Orthorhombic CdMn2O5 from first principles

The starting structure is that of MgTi2O5 (Cmcm), with Ti replaced by Mn, and Mg replaced by Cd.

Method
VASP relaxed the atoms and the lattice in PBE+U, with PBE PAW potentials (O, Mn_pv, Cd), a 520 eV cutoff, Gaussian smearing of 0.05 eV, U = 3.9 eV on Mn d and 6×6×2 k-points along the computed cell's own vectors. r2SCAN was run once at that geometry, with no U, from the same starting spins. The spins are collinear and spin–orbit coupling is left out, so no moment has an orbital part. An atom's moment is the part within a sphere round it, so the atoms' moments needn't add up to the cell's. In a test, such moments on V to Ni lay typically 0.2 to 0.4 μB from measured ordered moments. In a test, a search of spin orders like the one below ended with antiparallel spins for three in four known antiferromagnets, and with parallel ones for seven in eight ferromagnets.

Computing times, on virtual CPUs of a shared Intel Xeon server
Method | k-points | Work | Runs | Total CPU time
PBE+U (VASP) | 6×6×2 | 1 cell of 16 atoms, relaxed | 5 | 73 min
r2SCAN (VASP) | 6×6×2 | 1 cell of 16 atoms, fixed geometry | 1 | 37 min
A total includes any relaxation, mostly from another method's geometry, and further runs for band edges, spin states, other properties or references, whose cells and meshes can differ.

In a metal, r2SCAN tends to overstate moments. The PBE+U formation energy is against the pure elements, each relaxed by the same method but with no U on Mn. It includes the fitted corrections of Wang et al. (2021) that the Materials Project uses: −0.687 eV for each O and −1.668 eV for each Mn. In a test on known compounds, such values lay typically 0.05 eV per atom from measured enthalpies, and over 0.18 in one case of ten. It doesn't show whether the crystal is stable against other compounds.

Structure
The crystal is orthorhombic, Cmcm (No. 63), with a = 3.813 Å, b = 9.960 Å, c = 10.446 Å. These and the sites are of the conventional cell, and the computed one has 16 atoms.

Element | Site | Position | Spin moment in PBE+U (μB) | Spin moment in r2SCAN (μB)
O | 8f | 0, 0.3150, 0.0447 | −0.19 | −0.07
O | 8f | 0, 0.0450, 0.1028 | −0.18 | −0.04
O | 4c | 0, 0.1904, 3/4 | −0.07 | 0.02
Mn | 8f | 0, 0.1353, 0.5570 | 3.38 | 3.04
Cd | 4c | 0, 0.1981, 1/4 | −0.01 | 0.00

Results
Net spin moment of the 16-atom cell: PBE+U gives 12.00 μB, r2SCAN gives 12.00 μB
Formation energy: PBE+U gives −1.602 eV/atom
Volume: PBE+U gives 12.40 Å³ per atom

In PBE+U the state given has parallel spins, and no gap or one of under 0.1 eV. Its spins started with sizes of 5 μB on Mn. The crystal was first relaxed from a start with parallel spins, and two other patterns of signs were then tried at that geometry. The first state is the one given. The nearest other had antiparallel spins that cancel, and lay 2 meV per atom of Mn above it. So small a difference leaves the true order open. The relaxation kept the symmetry of the atoms and their starting spins. Any distortions of under 0.02 Å were then averaged out.